Magnetic moments of MnFe10Cu4Ge5 (R-3m)

The starting structure is that of CrMn4Co10Ge5 (R-3m), with Co replaced by Fe, Mn replaced by Cu, and Cr replaced by Mn.

VASP relaxed the atoms and the lattice in PBE, with PBE PAW potentials (Mn_pv, Fe_pv, Cu, Ge_d), a 520 eV cutoff, Gaussian smearing of 0.1 eV and 7×7×7 k-points along the computed cell's own vectors. The spins are collinear and spin–orbit coupling is left out, so no moment has an orbital part. An atom's moment is the part within a sphere round it, so the atoms' moments needn't add up to the cell's. In a test, such moments on V to Ni lay typically 0.2 to 0.4 μB from measured ordered moments. In a test, a search of spin orders like the one below ended with antiparallel spins for three in four known antiferromagnets, and with parallel ones for seven in eight ferromagnets.

Computing times, on virtual CPUs of a shared server
Method | k-points | Work | Runs | Total CPU time
PBE (VASP) | 7×7×7 | 1 cell of 20 atoms, relaxed | 5 | 24 h
A total includes any relaxation, mostly from another method's geometry, and further runs for band edges, spin states, other properties or references, whose cells and meshes can differ.

The PBE formation energy is against the pure elements, each relaxed by the same method, and has no fitted corrections. In a test on known compounds, such values lay typically 0.05 eV per atom from measured enthalpies, and over 0.18 in one case of ten.

The crystal is trigonal (R-3m). Its 20-atom cell in fractional coordinates:
a, b, c = 4.077, 4.077, 16.774 Å; α, β, γ = 96.98°, 90°, 60°
Mn 0 0 0
Fe 0.0506 0.8987 0.8481
Fe 0.8498 0.3005 0.4507
Fe 0.4501 0.0998 0.6498
Fe 0.6489 0.7023 0.0534
Fe 0.2512 0.4976 0.2464
Fe 0.3511 0.2977 0.9466
Fe 0.1502 0.6995 0.5493
Fe 0.7488 0.5024 0.7536
Fe 0.9494 0.1013 0.1519
Fe 0.5499 0.9002 0.3502
Cu 0.5998 0.8004 0.2006
Cu 0.2004 0.5992 0.3989
Cu 0.7996 0.4008 0.6011
Cu 0.4002 0.1996 0.7994
Ge 0.698 0.6041 0.9061
Ge 0.5 0 0.5
Ge 0.1002 0.7996 0.6993
Ge 0.302 0.3959 0.0939
Ge 0.8998 0.2004 0.3007

Spin moments in μB, in the same order of atoms:
PBE: 2.58 1.86 1.83 1.84 1.20 2.02 1.20 1.83 2.02 1.86 1.84 0.11 0.09 0.09 0.11 −0.10 −0.10 −0.10 −0.10 −0.10

Property | Method and value
Net spin moment of the 20-atom cell | PBE gives 19.66 μB
Formation energy | PBE gives 0.052 eV/atom
Volume | PBE gives 11.96 Å³ per atom

In PBE the state given has parallel spins, and no gap or one of under 0.1 eV. Its spins started with sizes of 4 μB on Mn and 3 μB on Fe. The crystal was first relaxed from a start with parallel spins, and two other patterns of signs were then tried at that geometry. The first state is the one given. The nearest other had antiparallel spins that don't cancel, with a net moment of 6.40 μB for this cell, and lay 14 meV per atom of Fe or Mn above it. An order that wasn't tried may lie lower. The relaxation kept the symmetry of the atoms and their starting spins. Any distortions of under 0.02 Å were then averaged out.

As the formation energy is positive, the crystal is unstable against its elements in this method.